Relaxed structures: MnSiN2

Biaxial strain was applied to MnSiN2 in the (010) plane. Positive strain is tensile. The atoms and the rest of the lattice relaxed, so that the only stress is the imposed one.

MnSiN2 (Pna21), -1% biaxial strain in the (010) plane, spin-polarized, relaxed in r2SCAN (VASP):
{"group": "Pna2_1", "cell": {"a": 5.184, "b": 6.506, "c": 5.024}, "sites": [["Mn", "4a", 0.0746, 0.1251, 0.0016], ["N", "4a", 0.05, 0.592, 0.3493], ["N", "4a", 0.1091, 0.1585, 0.4169], ["Si", "4a", 0.0693, 0.6249, 0.0062]]}

MnSiN2 (Pna21), -1% biaxial strain in the (010) plane, spin-polarized, relaxed in PBEsol (VASP):
{"group": "Pna2_1", "cell": {"a": 5.115, "b": 6.394, "c": 5.029}, "sites": [["Mn", "4a", 0.0751, 0.6298, 0.0075], ["N", "4a", 0.0563, 0.0952, 0.35], ["N", "4a", 0.1008, 0.6525, 0.4115], ["Si", "4a", 0.0735, 0.1245, 0.005]]}

MnSiN2 (Pna21), -0.5% biaxial strain in the (010) plane, spin-polarized, relaxed in r2SCAN (VASP):
{"group": "Pna2_1", "cell": {"a": 5.21, "b": 6.479, "c": 5.05}, "sites": [["Mn", "4a", 0.0752, 0.6251, 0.0024], ["N", "4a", 0.0507, 0.0921, 0.3485], ["N", "4a", 0.1104, 0.6583, 0.4168], ["Si", "4a", 0.0691, 0.1249, 0.0063]]}

MnSiN2 (Pna21), -0.5% biaxial strain in the (010) plane, spin-polarized, relaxed in PBEsol (VASP):
{"group": "Pna2_1", "cell": {"a": 5.14, "b": 6.366, "c": 5.055}, "sites": [["Mn", "4a", 0.0765, 0.6298, 0.0082], ["N", "4a", 0.0566, 0.0954, 0.3492], ["N", "4a", 0.1019, 0.6523, 0.4115], ["Si", "4a", 0.0735, 0.1245, 0.0051]]}

MnSiN2 (Pna21), +0.5% biaxial strain in the (010) plane, spin-polarized, relaxed in r2SCAN (VASP):
{"group": "Pna2_1", "cell": {"a": 5.262, "b": 6.423, "c": 5.1}, "sites": [["Mn", "4a", 0.0794, 0.1253, 0.0042], ["N", "4a", 0.0508, 0.5926, 0.3465], ["N", "4a", 0.112, 0.1576, 0.417], ["Si", "4a", 0.0694, 0.625, 0.0063]]}

MnSiN2 (Pna21), +0.5% biaxial strain in the (010) plane, spin-polarized, relaxed in PBEsol (VASP):
{"group": "Pna2_1", "cell": {"a": 5.192, "b": 6.315, "c": 5.106}, "sites": [["Mn", "4a", 0.0792, 0.6298, 0.0096], ["N", "4a", 0.0572, 0.0959, 0.3475], ["N", "4a", 0.1042, 0.6519, 0.4116], ["Si", "4a", 0.0734, 0.1245, 0.0053]]}

MnSiN2 (Pna21), +1% biaxial strain in the (010) plane, spin-polarized, relaxed in r2SCAN (VASP):
{"group": "Pna2_1", "cell": {"a": 5.289, "b": 6.399, "c": 5.126}, "sites": [["Mn", "4a", 0.0801, 0.125, 0.0047], ["N", "4a", 0.0512, 0.5928, 0.3458], ["N", "4a", 0.1134, 0.1576, 0.417], ["Si", "4a", 0.0691, 0.625, 0.0065]]}

MnSiN2 (Pna21), +1% biaxial strain in the (010) plane, spin-polarized, relaxed in PBEsol (VASP):
{"group": "Pna2_1", "cell": {"a": 5.218, "b": 6.291, "c": 5.131}, "sites": [["Mn", "4a", 0.0805, 0.6297, 0.0102], ["N", "4a", 0.0573, 0.0961, 0.3467], ["N", "4a", 0.1054, 0.6517, 0.4117], ["Si", "4a", 0.0732, 0.1246, 0.0054]]}

MnSiN2 (Pna21), +1% biaxial strain in the (010) plane, other dimensions held, spin-polarized, relaxed in r2SCAN (VASP):
{"group": "Pna2_1", "cell": {"a": 5.289, "b": 6.451, "c": 5.126}, "sites": [["Mn", "4a", 0.0797, 0.125, 0.004], ["N", "4a", 0.0504, 0.5923, 0.3461], ["N", "4a", 0.1131, 0.1582, 0.4175], ["Si", "4a", 0.0688, 0.625, 0.0064]]}

MnSiN2 (Pna21), +1% biaxial strain in the (010) plane, other dimensions held, spin-polarized, relaxed in PBEsol (VASP):
{"group": "Pna2_1", "cell": {"a": 5.218, "b": 6.34, "c": 5.131}, "sites": [["Mn", "4a", 0.0797, 0.6296, 0.0093], ["N", "4a", 0.0567, 0.0956, 0.3472], ["N", "4a", 0.1053, 0.6524, 0.4121], ["Si", "4a", 0.0728, 0.1246, 0.0054]]}
